Relaxed structures: Sn2Ge5Se2Te5

One point defect at a time was put into Sn2Ge5Se2Te5: Ge vacancy (site 1 of 5); Sn-on-Ge antisite (site 4 of 5); Te vacancy (site 1 of 5). The perfect cell has 42 atoms. Its lattice was held, and the atoms relaxed.

Sn2Ge5Se2Te5 (Cm), relaxed in r2SCAN:
{"group": "Cm", "cell": {"a": 7.805, "b": 4.204, "c": 24.308, "beta": 98.52}, "sites": [["Ge", "2a", 0.0242, 0, 0.0016], ["Ge", "2a", 0.1552, 0, 0.4309], ["Ge", "2a", 0.2213, 0.5, 0.1279], ["Ge", "2a", 0.3051, 0, 0.8592], ["Ge", "2a", 0.3699, 0.5, 0.5727], ["Se", "2a", 0.31, 0, 0.07], ["Se", "2a", 0.3886, 0.5, 0.7998], ["Sn", "2a", 0.0745, 0.5, 0.7248], ["Sn", "2a", 0.4221, 0, 0.2795], ["Te", "2a", 0.0302, 0, 0.2035], ["Te", "2a", 0.1135, 0.5, 0.9338], ["Te", "2a", 0.1797, 0, 0.6481], ["Te", "2a", 0.2502, 0.5, 0.3635], ["Te", "2a", 0.4664, 0, 0.5056]]}

Sn2Ge5Se2Te5 (Cm), relaxed in PBEsol:
{"group": "Cm", "cell": {"a": 7.364, "b": 4.179, "c": 24.001, "beta": 96.27}, "sites": [["Ge", "2a", 0.0137, 0, 0.0035], ["Ge", "2a", 0.1409, 0, 0.4324], ["Ge", "2a", 0.2123, 0.5, 0.1277], ["Ge", "2a", 0.2941, 0, 0.8607], ["Ge", "2a", 0.3549, 0.5, 0.5741], ["Se", "2a", 0.3244, 0, 0.0679], ["Se", "2a", 0.4013, 0.5, 0.7993], ["Sn", "2a", 0.0681, 0.5, 0.7268], ["Sn", "2a", 0.4189, 0, 0.2803], ["Te", "2a", 0.0407, 0, 0.2005], ["Te", "2a", 0.1204, 0.5, 0.9333], ["Te", "2a", 0.1872, 0, 0.6463], ["Te", "2a", 0.2605, 0.5, 0.3633], ["Te", "2a", 0.4736, 0, 0.5047]]}

A neutral Ge vacancy (site 1 of 5) in Sn2Ge5Se2Te5 (Cm), 42-atom cell, relaxed in r2SCAN:
41
Lattice="3.9025 -6.306 0.0088 -3.9025 -6.306 -0.0088 3.6575 0 -24.0317" pbc="T T T"
Ge 3.444 -8.379 -23.992
Ge 3.444 -4.233 -23.992
Te 2.552 -10.434 -22.377
Te 2.491 -6.306 -22.375
Te 2.552 -2.178 -22.377
Ge 0.882 -8.695 -20.759
Ge 0.882 -3.917 -20.759
Ge 4.706 -6.306 -20.708
Se 3.864 -8.284 -19.191
Se 3.864 -4.328 -19.191
Se -0.21 -6.306 -19.043
Sn 2.21 -10.584 -17.525
Sn 2.21 -2.028 -17.525
Sn 1.963 -6.306 -17.407
Te 4.927 -6.306 -15.657
Te 0.974 -8.44 -15.566
Te 0.974 -4.172 -15.566
Ge -0.732 -6.306 -13.876
Ge 3.109 -8.411 -13.776
Ge 3.109 -4.201 -13.776
Te 2.112 -10.518 -12.21
Te 2.109 -6.306 -12.161
Te 2.112 -2.094 -12.21
Ge 0.347 -8.405 -10.371
Ge 0.347 -4.207 -10.371
Ge 4.26 -6.306 -10.338
Te 3.24 -8.413 -8.769
Te -0.654 -6.306 -8.777
Te 3.24 -4.199 -8.769
Sn 1.58 -10.55 -6.697
Sn 1.58 -2.062 -6.697
Sn 1.651 -6.306 -6.64
Te 0.467 -8.434 -4.914
Te 4.364 -6.306 -4.906
Te 0.467 -4.177 -4.914
Ge 2.516 -8.325 -2.977
Ge -1.067 -6.306 -2.964
Ge 2.516 -4.287 -2.977
Se 1.424 -6.306 -1.74
Se -2.125 -8.38 -1.632
Se -2.125 -4.232 -1.632

A neutral Ge vacancy (site 1 of 5) in Sn2Ge5Se2Te5 (Cm), 42-atom cell, relaxed in PBEsol:
41
Lattice="3.6816 -6.2682 0.0698 -3.6816 -6.2682 -0.0698 3.0742 0 -23.8032" pbc="T T T"
Te 1.963 -10.438 -22.218
Te 1.98 -6.268 -22.197
Te 1.963 -2.099 -22.218
Ge 0.575 -8.518 -20.627
Ge 0.575 -4.018 -20.627
Ge 4.223 -6.268 -20.536
Se 3.169 -8.34 -18.985
Se -0.549 -6.268 -18.996
Se 3.169 -4.196 -18.985
Sn 1.807 -10.492 -17.379
Sn 1.807 -2.044 -17.379
Sn 1.731 -6.268 -17.339
Te 0.589 -8.359 -15.397
Te 0.589 -4.178 -15.397
Te 4.275 -6.268 -15.347
Ge -0.779 -6.268 -13.773
Ge 2.872 -8.352 -13.679
Ge 2.872 -4.185 -13.679
Te 1.731 -10.444 -12.012
Te 1.723 -6.268 -11.992
Te 1.731 -2.093 -12.012
Ge 0.324 -8.377 -10.313
Ge 0.324 -4.16 -10.313
Ge 4.024 -6.268 -10.233
Te -0.832 -6.268 -8.68
Te 2.851 -8.351 -8.608
Te 2.851 -4.186 -8.608
Sn 1.449 -10.498 -6.654
Sn 1.449 -2.039 -6.654
Sn 1.49 -6.268 -6.59
Te 0.274 -8.394 -4.78
Te 3.95 -6.268 -4.753
Te 0.274 -4.142 -4.78
Ge -1.045 -6.268 -2.992
Ge 2.443 -8.365 -2.934
Ge 2.443 -4.171 -2.934
Se -2.159 -8.391 -1.635
Se 1.246 -6.268 -1.638
Se -2.159 -4.145 -1.635
Ge -0.082 -8.332 -0.057
Ge -0.082 -4.204 -0.057

A neutral Sn-on-Ge antisite (site 4 of 5) in Sn2Ge5Se2Te5 (Cm), 42-atom cell, relaxed in r2SCAN:
42
Lattice="3.9025 -6.306 0.0088 -3.9025 -6.306 -0.0088 3.6575 0 -24.0317" pbc="T T T"
Te 2.518 -10.511 -22.441
Te 2.519 -6.306 -22.439
Te 2.518 -2.101 -22.441
Ge 0.755 -8.406 -20.664
Ge 4.656 -6.306 -20.654
Ge 0.755 -4.206 -20.664
Se 3.781 -8.41 -19.234
Se -0.116 -6.306 -19.244
Se 3.781 -4.202 -19.234
Sn 2.062 -10.513 -17.454
Sn 2.071 -6.306 -17.454
Sn 2.062 -2.099 -17.454
Te 0.961 -8.409 -15.621
Te 4.868 -6.306 -15.599
Te 0.961 -4.203 -15.621
Ge 3.116 -8.373 -13.832
Ge -0.762 -6.306 -13.802
Ge 3.116 -4.238 -13.832
Te 2.162 -10.479 -12.19
Te 2.042 -6.306 -12.242
Te 2.162 -2.133 -12.19
Sn 4.383 -6.306 -10.38
Ge 0.388 -8.405 -10.342
Ge 0.388 -4.207 -10.342
Te 3.253 -8.485 -8.655
Te -0.577 -6.306 -8.715
Te 3.253 -4.127 -8.655
Sn 1.619 -10.511 -6.662
Sn 1.661 -6.306 -6.671
Sn 1.619 -2.101 -6.662
Te 0.507 -8.402 -4.859
Te 0.507 -4.21 -4.859
Te 4.378 -6.306 -4.819
Ge 2.641 -8.398 -3.045
Ge -1.279 -6.306 -3.039
Ge 2.641 -4.213 -3.045
Se -2.177 -8.407 -1.664
Se 1.725 -6.306 -1.66
Se -2.177 -4.205 -1.664
Ge -0.192 -8.409 -0.031
Ge 3.714 -6.306 -0.023
Ge -0.192 -4.203 -0.031

A neutral Sn-on-Ge antisite (site 4 of 5) in Sn2Ge5Se2Te5 (Cm), 42-atom cell, relaxed in PBEsol:
42
Lattice="3.6816 -6.2682 0.0698 -3.6816 -6.2682 -0.0698 3.0742 0 -23.8032" pbc="T T T"
Te 1.974 -10.445 -22.229
Te 1.974 -6.268 -22.229
Te 1.974 -2.091 -22.229
Ge 0.478 -8.358 -20.541
Ge 4.164 -6.268 -20.475
Ge 0.478 -4.179 -20.541
Se -0.508 -6.268 -19.099
Se 3.175 -8.358 -19.032
Se 3.175 -4.179 -19.032
Sn 1.737 -10.443 -17.35
Sn 1.737 -2.093 -17.35
Sn 1.735 -6.268 -17.342
Te 0.602 -8.358 -15.447
Te 4.289 -6.268 -15.394
Te 0.602 -4.178 -15.447
Ge -0.837 -6.268 -13.763
Ge 2.853 -8.325 -13.715
Ge 2.853 -4.212 -13.715
Te 1.788 -10.393 -12.066
Te 1.663 -6.268 -12.092
Te 1.788 -2.143 -12.066
Ge 0.311 -8.36 -10.312
Sn 4.03 -6.268 -10.253
Ge 0.311 -4.177 -10.312
Te -0.734 -6.268 -8.632
Te 2.84 -8.434 -8.537
Te 2.84 -4.102 -8.537
Sn 1.448 -10.466 -6.608
Sn 1.498 -6.268 -6.605
Sn 1.448 -2.07 -6.608
Te 0.308 -8.358 -4.744
Te 0.308 -4.179 -4.744
Te 3.981 -6.268 -4.632
Ge 2.507 -8.358 -2.973
Ge -1.168 -6.268 -3.029
Ge 2.507 -4.178 -2.973
Se -2.192 -8.355 -1.634
Se 1.486 -6.268 -1.567
Se -2.192 -4.182 -1.634
Ge -0.092 -8.356 -0.079
Ge -0.092 -4.181 -0.079
Ge 3.59 -6.268 -0.009

A neutral Te vacancy (site 1 of 5) in Sn2Ge5Se2Te5 (Cm), 42-atom cell, relaxed in r2SCAN:
41
Lattice="3.9025 -6.306 0.0088 -3.9025 -6.306 -0.0088 3.6575 0 -24.0317" pbc="T T T"
Te 2.664 -10.503 -22.541
Te 2.664 -2.109 -22.541
Ge 1.529 -7.77 -20.678
Ge 4.043 -6.306 -20.745
Ge 1.529 -4.842 -20.678
Se 3.603 -8.263 -19.209
Se 0.146 -6.306 -19.168
Se 3.603 -4.349 -19.209
Sn 2.033 -10.525 -17.327
Sn 2.234 -6.306 -17.324
Sn 2.033 -2.087 -17.327
Te 0.849 -8.451 -15.583
Te 0.849 -4.161 -15.583
Te 4.874 -6.306 -15.498
Ge 3.019 -8.444 -13.733
Ge -0.817 -6.306 -13.653
Ge 3.019 -4.168 -13.733
Te 2.001 -6.306 -12.178
Te 1.999 -10.513 -12.129
Te 1.999 -2.099 -12.129
Ge 0.261 -8.411 -10.318
Ge 4.157 -6.306 -10.33
Ge 0.261 -4.201 -10.318
Te 3.153 -8.403 -8.748
Te -0.777 -6.306 -8.74
Te 3.153 -4.209 -8.748
Sn 1.534 -10.469 -6.701
Sn 1.493 -6.306 -6.726
Sn 1.534 -2.143 -6.701
Te 0.365 -8.361 -4.91
Te 4.346 -6.306 -4.92
Te 0.365 -4.251 -4.91
Ge 2.66 -8.404 -3.107
Ge -1.403 -6.306 -3.056
Ge 2.66 -4.208 -3.107
Se 1.563 -10.365 -1.747
Se 1.828 -6.306 -1.746
Se 1.563 -2.247 -1.747
Ge 3.765 -6.306 -0.099
Ge 0.524 -8.758 -0.025
Ge 0.524 -3.854 -0.025

A neutral Te vacancy (site 1 of 5) in Sn2Ge5Se2Te5 (Cm), 42-atom cell, relaxed in PBEsol:
41
Lattice="3.6816 -6.2682 0.0698 -3.6816 -6.2682 -0.0698 3.0742 0 -23.8032" pbc="T T T"
Te 1.981 -10.473 -22.212
Te 1.981 -2.064 -22.212
Ge 3.499 -6.268 -20.653
Ge 0.934 -7.799 -20.603
Ge 0.934 -4.738 -20.603
Se 3.037 -8.25 -19.079
Se -0.435 -6.268 -19.061
Se 3.037 -4.286 -19.079
Sn 1.746 -10.44 -17.261
Sn 1.821 -6.268 -17.3
Sn 1.746 -2.097 -17.261
Te 0.517 -8.38 -15.42
Te 0.517 -4.156 -15.42
Te 4.284 -6.268 -15.341
Ge -0.828 -6.268 -13.668
Ge 2.853 -8.383 -13.63
Ge 2.853 -4.153 -13.63
Te 1.674 -10.443 -12.021
Te 1.683 -6.268 -12.046
Te 1.674 -2.093 -12.021
Ge 0.301 -8.359 -10.293
Ge 0.301 -4.177 -10.293
Ge 3.975 -6.268 -10.223
Te -0.869 -6.268 -8.692
Te 2.805 -8.348 -8.644
Te 2.805 -4.188 -8.644
Sn 1.457 -10.44 -6.642
Sn 1.45 -6.268 -6.636
Sn 1.457 -2.096 -6.642
Te 0.237 -8.334 -4.769
Te 0.237 -4.202 -4.769
Te 3.984 -6.268 -4.722
Ge -1.103 -6.268 -3.118
Ge 2.577 -8.353 -2.939
Ge 2.577 -4.183 -2.939
Se 1.399 -10.355 -1.589
Se 1.482 -6.268 -1.608
Se 1.399 -2.181 -1.589
Ge 0.281 -8.646 -0.014
Ge 3.474 -6.268 0.009
Ge 0.281 -3.891 -0.014
